Relaxed structures: Mg2InGa

The amount of Zn in Mg2InGa was varied, by putting it in place of one In atom in cells of 48, 32 and 16 atoms. In each cell the atoms and the lattice relaxed.

Mg2InGa (P4/mmm), relaxed in r2SCAN (our DFT code) (doubtful: the k-mesh, or the interpolation on it, may be too coarse):
{"group": "P4/mmm", "cell": {"a": 3.166, "c": 8.235}, "sites": [["Ga", "1d", 0.5, 0.5, 0.5], ["In", "1c", 0.5, 0.5, 0], ["Mg", "2g", 0, 0, 0.2777]]}

Mg2InGa (P4/mmm), relaxed in PBEsol (our DFT code) (doubtful: the k-mesh, or the interpolation on it, may be too coarse):
{"group": "P4/mmm", "cell": {"a": 3.169, "c": 8.17}, "sites": [["Ga", "1d", 0.5, 0.5, 0.5], ["In", "1c", 0.5, 0.5, 0], ["Mg", "2g", 0, 0, 0.2753]]}

Mg2InGa (P4/mmm), relaxed in AM05 (VASP) (doubtful: the k-mesh, or the interpolation on it, may be too coarse):
{"group": "P4/mmm", "cell": {"a": 3.172, "c": 8.16}, "sites": [["Ga", "1d", 0.5, 0.5, 0.5], ["In", "1c", 0.5, 0.5, 0], ["Mg", "2g", 0, 0, 0.2751]]}

Mg2InGa (P4/mmm), relaxed in MS2 (VASP) (doubtful: the k-mesh, or the interpolation on it, may be too coarse):
{"group": "P4/mmm", "cell": {"a": 3.156, "c": 8.194}, "sites": [["Ga", "1d", 0.5, 0.5, 0.5], ["In", "1c", 0.5, 0.5, 0], ["Mg", "2g", 0, 0, 0.2755]]}

Mg2InGa (P4/mmm), relaxed in HSE06 (our DFT code) (doubtful: the k-mesh, or the interpolation on it, may be too coarse):
{"group": "P4/mmm", "cell": {"a": 3.149, "c": 8.461}, "sites": [["Ga", "1d", 0.5, 0.5, 0.5], ["In", "1c", 0.5, 0.5, 0], ["Mg", "2g", 0, 0, 0.27]]}

Mg2InGa (P4/mmm), relaxed in HSEsol (our DFT code) (doubtful: the k-mesh, or the interpolation on it, may be too coarse):
{"group": "P4/mmm", "cell": {"a": 3.117, "c": 8.388}, "sites": [["Ga", "1d", 0.5, 0.5, 0.5], ["In", "1c", 0.5, 0.5, 0], ["Mg", "2g", 0, 0, 0.2699]]}

Zn substituting for In in Mg2InGa (P4/mmm), 8.33% Zn, relaxed in r2SCAN (our DFT code) (doubtful: the k-mesh, or the interpolation on it, may be too coarse):
{"group": "Fmmm", "cell": {"a": 12.623, "b": 16.642, "c": 18.694}, "sites": [["Ga", "8e", 0.25, 0.25, 0], ["Ga", "8h", 0, 0.2494, 0], ["Ga", "16j", 0.25, 0.25, 0.1631], ["Ga", "16m", 0, 0.2497, 0.1638], ["In", "4a", 0, 0, 0], ["In", "8g", 0.2426, 0, 0.5], ["In", "8i", 0, 0, 0.1697], ["In", "8i", 0, 0, 0.3382], ["In", "16n", 0.2499, 0, 0.1674], ["Mg", "32p", 0.1231, 0.1351, 0.4181], ["Mg", "32p", 0.1249, 0.1401, 0.2506], ["Mg", "32p", 0.1254, 0.1358, 0.083], ["Zn", "4b", 0, 0, 0.5]]}

Zn substituting for In in Mg2InGa (P4/mmm), 8.33% Zn, relaxed in PBEsol (our DFT code) (doubtful: the k-mesh, or the interpolation on it, may be too coarse):
{"group": "Fmmm", "cell": {"a": 12.578, "b": 16.616, "c": 18.669}, "sites": [["Ga", "8e", 0.25, 0.25, 0], ["Ga", "8h", 0, 0.2491, 0], ["Ga", "16j", 0.25, 0.25, 0.1639], ["Ga", "16m", 0, 0.2497, 0.1646], ["In", "4a", 0, 0, 0], ["In", "8g", 0.2423, 0, 0.5], ["In", "8i", 0, 0, 0.1697], ["In", "8i", 0, 0, 0.3385], ["In", "16n", 0.25, 0, 0.3327], ["Mg", "32p", 0.1231, 0.1347, 0.4181], ["Mg", "32p", 0.1249, 0.1386, 0.2507], ["Mg", "32p", 0.1255, 0.1351, 0.0831], ["Zn", "4b", 0, 0, 0.5]]}

Zn substituting for In in Mg2InGa (P4/mmm), 8.33% Zn, relaxed in HSE06 (our DFT code) (doubtful: the k-mesh, or the interpolation on it, may be too coarse):
{"group": "Fmmm", "cell": {"a": 12.691, "b": 16.791, "c": 18.819}, "sites": [["Ga", "8e", 0.25, 0.25, 0], ["Ga", "8h", 0, 0.2493, 0], ["Ga", "16j", 0.25, 0.25, 0.1632], ["Ga", "16m", 0, 0.2497, 0.164], ["In", "4a", 0, 0, 0], ["In", "8g", 0.2429, 0, 0.5], ["In", "8i", 0, 0, 0.1699], ["In", "8i", 0, 0, 0.338], ["In", "16n", 0.25, 0, 0.3326], ["Mg", "32p", 0.1233, 0.1347, 0.418], ["Mg", "32p", 0.1249, 0.1392, 0.2506], ["Mg", "32p", 0.1254, 0.135, 0.083], ["Zn", "4b", 0, 0, 0.5]]}

Zn substituting for In in Mg2InGa (P4/mmm), 8.33% Zn, relaxed in HSEsol (our DFT code) (doubtful: the k-mesh, or the interpolation on it, may be too coarse):
{"group": "Fmmm", "cell": {"a": 12.565, "b": 16.629, "c": 18.627}, "sites": [["Ga", "8e", 0.25, 0.25, 0], ["Ga", "8h", 0, 0.2494, 0], ["Ga", "16j", 0.25, 0.25, 0.1629], ["Ga", "16m", 0, 0.2497, 0.1637], ["In", "4a", 0, 0, 0], ["In", "8g", 0.2429, 0, 0.5], ["In", "8i", 0, 0, 0.1699], ["In", "8i", 0, 0, 0.3378], ["In", "16n", 0.25, 0, 0.1675], ["Mg", "32p", 0.1232, 0.1343, 0.4181], ["Mg", "32p", 0.1249, 0.1392, 0.2506], ["Mg", "32p", 0.1254, 0.1348, 0.083], ["Zn", "4b", 0, 0, 0.5]]}

Zn substituting for In in Mg2InGa (P4/mmm), 12.5% Zn, relaxed in r2SCAN (our DFT code) (doubtful: the k-mesh, or the interpolation on it, may be too coarse):
{"group": "I4/mmm", "cell": {"a": 9.006, "c": 16.068}, "sites": [["Ga", "4d", 0, 0.5, 0.25], ["Ga", "4e", 0, 0, 0.2507], ["Ga", "8f", 0.25, 0.25, 0.25], ["In", "2b", 0, 0, 0.5], ["In", "4c", 0, 0.5, 0], ["In", "8h", 0.244, 0.244, 0], ["Mg", "16n", 0, 0.2459, 0.1358], ["Mg", "16n", 0, 0.2507, 0.3633], ["Zn", "2a", 0, 0, 0]]}

Zn substituting for In in Mg2InGa (P4/mmm), 12.5% Zn, relaxed in PBEsol (our DFT code) (doubtful: the k-mesh, or the interpolation on it, may be too coarse):
{"group": "I4/mmm", "cell": {"a": 8.983, "c": 16.081}, "sites": [["Ga", "4d", 0, 0.5, 0.25], ["Ga", "4e", 0, 0, 0.251], ["Ga", "8f", 0.25, 0.25, 0.25], ["In", "2b", 0, 0, 0.5], ["In", "4c", 0, 0.5, 0], ["In", "8h", 0.244, 0.244, 0], ["Mg", "16n", 0, 0.2458, 0.135], ["Mg", "16n", 0, 0.2508, 0.3643], ["Zn", "2a", 0, 0, 0]]}

Zn substituting for In in Mg2InGa (P4/mmm), 12.5% Zn, relaxed in HSE06 (our DFT code) (doubtful: the k-mesh, or the interpolation on it, may be too coarse):
{"group": "I4/mmm", "cell": {"a": 9.067, "c": 16.239}, "sites": [["Ga", "4d", 0, 0.5, 0.25], ["Ga", "4e", 0, 0, 0.2505], ["Ga", "8f", 0.25, 0.25, 0.25], ["In", "2b", 0, 0, 0.5], ["In", "4c", 0, 0.5, 0], ["In", "8h", 0.2445, 0.2445, 0], ["Mg", "16n", 0, 0.2464, 0.1352], ["Mg", "16n", 0, 0.2506, 0.3641], ["Zn", "2a", 0, 0, 0]]}

Zn substituting for In in Mg2InGa (P4/mmm), 12.5% Zn, relaxed in HSEsol (our DFT code) (doubtful: the k-mesh, or the interpolation on it, may be too coarse):
{"group": "I4/mmm", "cell": {"a": 8.976, "c": 16.075}, "sites": [["Ga", "4d", 0, 0.5, 0.25], ["Ga", "4e", 0, 0, 0.2504], ["Ga", "8f", 0.25, 0.25, 0.25], ["In", "2b", 0, 0, 0.5], ["In", "4c", 0, 0.5, 0], ["In", "8h", 0.2445, 0.2445, 0], ["Mg", "16n", 0, 0.2463, 0.135], ["Mg", "16n", 0, 0.2506, 0.3642], ["Zn", "2a", 0, 0, 0]]}

Zn substituting for In in Mg2InGa (P4/mmm), 25% Zn, relaxed in r2SCAN (our DFT code) (doubtful: the k-mesh, or the interpolation on it, may be too coarse):
{"group": "I4/mmm", "cell": {"a": 6.185, "c": 16.692}, "sites": [["Ga", "4d", 0, 0.5, 0.25], ["Ga", "4e", 0, 0, 0.252], ["In", "2b", 0, 0, 0.5], ["In", "4c", 0, 0.5, 0], ["Mg", "16m", 0.2464, 0.2464, 0.1342], ["Zn", "2a", 0, 0, 0]]}

Zn substituting for In in Mg2InGa (P4/mmm), 25% Zn, relaxed in PBEsol (our DFT code) (doubtful: the k-mesh, or the interpolation on it, may be too coarse):
{"group": "I4/mmm", "cell": {"a": 6.18, "c": 16.626}, "sites": [["Ga", "4d", 0, 0.5, 0.25], ["Ga", "4e", 0, 0, 0.2477], ["In", "2a", 0, 0, 0], ["In", "4c", 0, 0.5, 0], ["Mg", "16m", 0.2463, 0.2463, 0.3664], ["Zn", "2b", 0, 0, 0.5]]}

Zn substituting for In in Mg2InGa (P4/mmm), 25% Zn, relaxed in AM05 (VASP) (doubtful: the k-mesh, or the interpolation on it, may be too coarse):
{"group": "I4/mmm", "cell": {"a": 6.18, "c": 16.647}, "sites": [["Ga", "4d", 0, 0.5, 0.25], ["Ga", "4e", 0, 0, 0.2477], ["In", "2a", 0, 0, 0], ["In", "4c", 0, 0.5, 0], ["Mg", "16m", 0.2464, 0.2464, 0.3663], ["Zn", "2b", 0, 0, 0.5]]}

Zn substituting for In in Mg2InGa (P4/mmm), 25% Zn, relaxed in MS2 (VASP) (doubtful: the k-mesh, or the interpolation on it, may be too coarse):
{"group": "I4/mmm", "cell": {"a": 6.175, "c": 16.607}, "sites": [["Ga", "4d", 0, 0.5, 0.25], ["Ga", "4e", 0, 0, 0.2482], ["In", "2a", 0, 0, 0], ["In", "4c", 0, 0.5, 0], ["Mg", "16m", 0.2464, 0.2464, 0.3665], ["Zn", "2b", 0, 0, 0.5]]}

Zn substituting for In in Mg2InGa (P4/mmm), 25% Zn, relaxed in HSE06 (our DFT code) (doubtful: the k-mesh, or the interpolation on it, may be too coarse):
{"group": "I4/mmm", "cell": {"a": 6.231, "c": 16.837}, "sites": [["Ga", "4d", 0, 0.5, 0.25], ["Ga", "4e", 0, 0, 0.2482], ["In", "2a", 0, 0, 0], ["In", "4c", 0, 0.5, 0], ["Mg", "16m", 0.2469, 0.2469, 0.3659], ["Zn", "2b", 0, 0, 0.5]]}

Zn substituting for In in Mg2InGa (P4/mmm), 25% Zn, relaxed in HSEsol (our DFT code) (doubtful: the k-mesh, or the interpolation on it, may be too coarse):
{"group": "I4/mmm", "cell": {"a": 6.169, "c": 16.669}, "sites": [["Ga", "4d", 0, 0.5, 0.25], ["Ga", "4e", 0, 0, 0.2481], ["In", "2a", 0, 0, 0], ["In", "4c", 0, 0.5, 0], ["Mg", "16m", 0.2468, 0.2468, 0.3661], ["Zn", "2b", 0, 0, 0.5]]}
